Relaxed structures: TaRhSn

Biaxial strain was applied to TaRhSn in the (001) plane. Positive strain is tensile. The atoms and the rest of the lattice relaxed, so that the only stress is the imposed one.

TaRhSn (F-43m), relaxed in N12 (VASP):
{"group": "F-43m", "cell": {"a": 6.115}, "sites": [["Rh", "4d", 0.25, 0.25, 0.75], ["Sn", "4b", 0, 0, 0.5], ["Ta", "4a", 0, 0, 0]]}

TaRhSn (F-43m), +1.5% biaxial strain in the (001) plane, relaxed in r2SCAN (VASP):
{"group": "I-4m2", "cell": {"a": 4.422, "c": 6.073}, "sites": [["Rh", "2c", 0, 0.5, 0.25], ["Sn", "2b", 0, 0, 0.5], ["Ta", "2a", 0, 0, 0]]}

TaRhSn (F-43m), +1.5% biaxial strain in the (001) plane, relaxed in PBEsol (Quantum ESPRESSO):
{"group": "I-4m2", "cell": {"a": 4.394, "c": 6.034}, "sites": [["Rh", "2d", 0, 0.5, 0.75], ["Sn", "2b", 0, 0, 0.5], ["Ta", "2a", 0, 0, 0]]}

TaRhSn (F-43m), +1.5% biaxial strain in the (001) plane, relaxed in N12 (VASP):
{"group": "I-4m2", "cell": {"a": 4.389, "c": 6.028}, "sites": [["Rh", "2d", 0, 0.5, 0.75], ["Sn", "2b", 0, 0, 0.5], ["Ta", "2a", 0, 0, 0]]}

TaRhSn (F-43m), +3% biaxial strain in the (001) plane, relaxed in r2SCAN (VASP):
{"group": "I-4m2", "cell": {"a": 4.487, "c": 5.994}, "sites": [["Rh", "2d", 0, 0.5, 0.75], ["Sn", "2b", 0, 0, 0.5], ["Ta", "2a", 0, 0, 0]]}

TaRhSn (F-43m), +3% biaxial strain in the (001) plane, relaxed in PBEsol (Quantum ESPRESSO):
{"group": "I-4m2", "cell": {"a": 4.459, "c": 5.954}, "sites": [["Rh", "2d", 0, 0.5, 0.75], ["Sn", "2b", 0, 0, 0.5], ["Ta", "2a", 0, 0, 0]]}

TaRhSn (F-43m), +3% biaxial strain in the (001) plane, relaxed in N12 (VASP):
{"group": "I-4m2", "cell": {"a": 4.454, "c": 5.949}, "sites": [["Rh", "2c", 0, 0.5, 0.25], ["Sn", "2b", 0, 0, 0.5], ["Ta", "2a", 0, 0, 0]]}

TaRhSn (F-43m), +4.5% biaxial strain in the (001) plane, relaxed in r2SCAN (VASP):
{"group": "I-4m2", "cell": {"a": 4.553, "c": 5.923}, "sites": [["Rh", "2d", 0, 0.5, 0.75], ["Sn", "2b", 0, 0, 0.5], ["Ta", "2a", 0, 0, 0]]}

TaRhSn (F-43m), +4.5% biaxial strain in the (001) plane, relaxed in PBEsol (Quantum ESPRESSO):
{"group": "I-4m2", "cell": {"a": 4.524, "c": 5.883}, "sites": [["Rh", "2d", 0, 0.5, 0.75], ["Sn", "2b", 0, 0, 0.5], ["Ta", "2a", 0, 0, 0]]}

TaRhSn (F-43m), +4.5% biaxial strain in the (001) plane, relaxed in N12 (VASP):
{"group": "I-4m2", "cell": {"a": 4.519, "c": 5.878}, "sites": [["Rh", "2d", 0, 0.5, 0.75], ["Sn", "2b", 0, 0, 0.5], ["Ta", "2a", 0, 0, 0]]}

TaRhSn (F-43m), +4.5% biaxial strain in the (001) plane, other dimensions held, relaxed in r2SCAN (VASP):
{"group": "I-4m2", "cell": {"a": 4.553, "c": 6.161}, "sites": [["Rh", "2d", 0, 0.5, 0.75], ["Sn", "2b", 0, 0, 0.5], ["Ta", "2a", 0, 0, 0]]}

TaRhSn (F-43m), +4.5% biaxial strain in the (001) plane, other dimensions held, relaxed in PBEsol (Quantum ESPRESSO):
{"group": "I-4m2", "cell": {"a": 4.524, "c": 6.122}, "sites": [["Rh", "2d", 0, 0.5, 0.75], ["Sn", "2b", 0, 0, 0.5], ["Ta", "2a", 0, 0, 0]]}

TaRhSn (F-43m), +4.5% biaxial strain in the (001) plane, other dimensions held, relaxed in N12 (VASP):
{"group": "I-4m2", "cell": {"a": 4.519, "c": 6.115}, "sites": [["Rh", "2d", 0, 0.5, 0.75], ["Sn", "2b", 0, 0, 0.5], ["Ta", "2a", 0, 0, 0]]}
